Relaxed structures: Ta2C

Films of Ta2C were cut with (10-10), (11-20) or (10-11) faces. Each has the bulk's composition, and bare surfaces. The in-plane lattice was held at the bulk's, and all atoms relaxed.

The (10-10) surface of Ta2C (P-31m), 10.9 Å film, relaxed in r2SCAN:
21
Lattice="4.9076 0 0 0 5.404 0 0 0 22.3066" pbc="T T F"
C 0 2.702 6.491
Ta 1.064 0.995 6.652
Ta 3.844 4.409 6.652
C 2.454 0 7.969
Ta 3.67 1.775 8.065
Ta 1.237 3.629 8.065
Ta 1.229 0.886 9.591
C 2.454 2.702 9.608
Ta 3.678 4.518 9.591
C 0 0 11.153
Ta 3.707 1.838 11.153
Ta 1.2 3.566 11.153
Ta 1.229 0.886 12.716
C 2.454 2.702 12.698
Ta 3.678 4.518 12.716
Ta 3.67 1.775 14.242
Ta 1.237 3.629 14.242
C 2.454 0 14.338
Ta 1.064 0.995 15.655
Ta 3.844 4.409 15.655
C 0 2.702 15.816

The (10-10) surface of Ta2C (P-31m), 10.9 Å film, relaxed in PBEsol:
21
Lattice="4.8909 0 0 0 5.3732 0 0 0 22.3066" pbc="T T F"
C 0 2.687 6.52
Ta 1.069 0.972 6.673
Ta 3.822 4.401 6.673
C 2.445 0 8.001
Ta 3.654 1.771 8.071
Ta 1.237 3.603 8.071
Ta 1.228 0.884 9.599
C 2.445 2.687 9.617
Ta 3.663 4.489 9.599
C 0 0 11.153
Ta 3.687 1.818 11.153
Ta 1.204 3.555 11.153
Ta 1.228 0.884 12.707
C 2.445 2.687 12.689
Ta 3.663 4.489 12.707
Ta 3.654 1.771 14.236
Ta 1.237 3.603 14.236
C 2.445 0 14.306
Ta 1.069 0.972 15.633
Ta 3.822 4.401 15.633
C 0 2.687 15.786

The (11-20) surface of Ta2C (P-31m), 10.7 Å film, relaxed in r2SCAN:
36
Lattice="4.9076 0 0 0 9.36 0 0 0 22.8716" pbc="T T F"
Ta 1.242 0 6.708
Ta 1.2 3.14 6.791
Ta 1.2 6.22 6.791
C 2.488 1.533 7.285
C 4.761 4.68 7.279
C 2.488 7.827 7.285
Ta 3.688 0 8.253
Ta 3.662 3.068 8.265
Ta 3.662 6.292 8.265
Ta 1.192 1.577 9.204
Ta 1.218 4.68 9.211
Ta 1.192 7.783 9.204
C 4.883 0 10.086
C 2.462 3.131 10.088
C 2.462 6.229 10.088
Ta 3.684 1.581 10.987
Ta 3.709 4.68 10.954
Ta 3.684 7.779 10.987
Ta 1.199 0 11.917
Ta 1.223 3.099 11.885
Ta 1.223 6.261 11.885
C 2.446 1.549 12.783
C 0.024 4.68 12.786
C 2.446 7.811 12.783
Ta 3.69 0 13.661
Ta 3.716 3.103 13.667
Ta 3.716 6.257 13.667
Ta 1.246 1.612 14.607
Ta 1.219 4.68 14.619
Ta 1.246 7.748 14.607
C 0.147 0 15.592
C 2.42 3.147 15.587
C 2.42 6.213 15.587
Ta 3.707 1.54 16.081
Ta 3.707 7.82 16.081
Ta 3.666 4.68 16.163

The (11-20) surface of Ta2C (P-31m), 10.7 Å film, relaxed in PBEsol:
36
Lattice="4.8909 0 0 0 9.3066 0 0 0 22.8716" pbc="T T F"
Ta 1.232 0 6.733
Ta 1.198 3.126 6.806
Ta 1.198 6.18 6.806
C 2.483 1.526 7.308
C 4.743 4.653 7.306
C 2.483 7.78 7.308
Ta 3.671 0 8.28
Ta 3.65 3.052 8.288
Ta 3.65 6.254 8.288
Ta 1.195 1.565 9.216
Ta 1.213 4.653 9.222
Ta 1.195 7.742 9.216
C 4.871 0 10.098
C 2.452 3.111 10.096
C 2.452 6.196 10.096
Ta 3.671 1.57 10.99
Ta 3.689 4.653 10.96
Ta 3.671 7.737 10.99
Ta 1.202 0 11.911
Ta 1.22 3.084 11.881
Ta 1.22 6.223 11.881
C 2.439 1.542 12.776
C 0.02 4.653 12.773
C 2.439 7.764 12.776
Ta 3.678 0 13.649
Ta 3.696 3.089 13.655
Ta 3.696 6.218 13.655
Ta 1.241 1.601 14.584
Ta 1.22 4.653 14.592
Ta 1.241 7.706 14.584
C 0.148 0 15.566
C 2.408 3.127 15.564
C 2.408 6.18 15.564
Ta 3.693 1.527 16.066
Ta 3.659 4.653 16.138
Ta 3.693 7.78 16.066

The (10-11) surface of Ta2C (P-31m), 10.1 Å film, relaxed in r2SCAN:
27
Lattice="5.404 0 0 -2.702 6.7813 0 0 0 22.538" pbc="T T F"
Ta 1.772 6.544 6.696
C 2.694 0.678 7.166
Ta 3.676 2.627 7.244
Ta -0.808 5.507 7.703
C 0.059 3.529 7.773
Ta 0.951 1.573 8.127
C 2.749 6.389 8.467
Ta 1.825 4.38 8.649
Ta 3.628 0.512 9.331
Ta -0.917 3.315 9.891
Ta -1.821 6.225 10.411
C 2.703 4.25 10.684
Ta 1.775 2.302 10.977
C 2.702 0.337 11.269
Ta 0.927 5.154 11.561
C -0.001 3.207 11.854
Ta 4.523 1.231 12.127
Ta 3.619 4.141 12.647
Ta 1.776 0.163 13.207
Ta 0.877 3.076 13.889
C -0.047 1.067 14.071
Ta 1.751 5.884 14.411
Ta 3.51 1.949 14.835
C 2.643 3.927 14.765
Ta -0.974 4.829 15.294
C 0.008 6.778 15.372
Ta 0.93 0.912 15.842

The (10-11) surface of Ta2C (P-31m), 10.1 Å film, relaxed in PBEsol:
27
Lattice="5.3732 0 0 -2.6866 6.7508 0 0 0 22.538" pbc="T T F"
Ta 1.761 6.511 6.71
C 2.674 0.671 7.201
Ta 3.645 2.609 7.261
Ta -0.818 5.479 7.719
C 0.056 3.509 7.785
Ta 0.936 1.559 8.144
C 2.727 6.355 8.488
Ta 1.813 4.361 8.672
Ta 3.602 0.505 9.337
Ta -0.906 3.304 9.893
Ta -1.807 6.194 10.42
C 2.689 4.23 10.687
Ta 1.767 2.291 10.985
C 2.687 0.336 11.269
Ta 0.92 5.131 11.553
C -0.003 3.193 11.851
Ta 4.493 1.229 12.118
Ta 3.592 4.119 12.645
Ta 1.771 0.167 13.201
Ta 0.873 3.061 13.866
C -0.041 1.067 14.05
Ta 1.751 5.863 14.394
Ta 3.504 1.943 14.819
C 2.63 3.914 14.753
C 2.699 0 15.337
Ta -0.958 4.814 15.277
Ta 0.926 0.911 15.828
